Relaxed structures: CuInO2

The crystal structure of CuInO2 was changed from P4mm to P63/mmc or Pna21. The composition was held, and the atoms and the lattice relaxed within each structure's symmetry.

CuInO2 (Pna21), relaxed in PBE:
{"group": "Pna2_1", "cell": {"a": 6.703, "b": 6.592, "c": 6.469}, "sites": [["Cu", "4a", 0.0697, 0.3836, 0.4201], ["In", "4a", 0.064, 0.1262, 0.0386], ["O", "4a", 0.0401, 0.1133, 0.3601], ["O", "4a", 0.1382, 0.6516, 0.444]]}
